Relaxed structures: Mg4H7F

In Mg4H7F, one Mg atom in 8 (site 1 of 3) was replaced by Ag or Bi. All runs used one cell of 24 atoms, in which the atoms and the lattice relaxed.

Ag substituting for Mg (site 1 of 3) in Mg4H7F (Amm2), 1 in 8, spin-polarized, relaxed in PBEsol (GPAW):
{"group": "Imm2", "cell": {"a": 6.415, "b": 11.854, "c": 6.618}, "sites": [["Ag", "2b", 0, 0.5, 0.5452], ["F", "2a", 0, 0, 0.1989], ["F", "2b", 0, 0.5, 0.1731], ["H", "2a", 0, 0, 0.8002], ["H", "2b", 0, 0.5, 0.8167], ["H", "4d", 0, 0.2458, 0.8013], ["H", "4d", 0, 0.2464, 0.1916], ["H", "8e", 0.1861, 0.386, 0.5032], ["H", "8e", 0.1939, 0.1293, 0.4977], ["Mg", "2a", 0, 0, 0.5023], ["Mg", "4d", 0, 0.1233, 0.9952], ["Mg", "4d", 0, 0.2515, 0.4949], ["Mg", "4d", 0, 0.372, 0.9968]]}
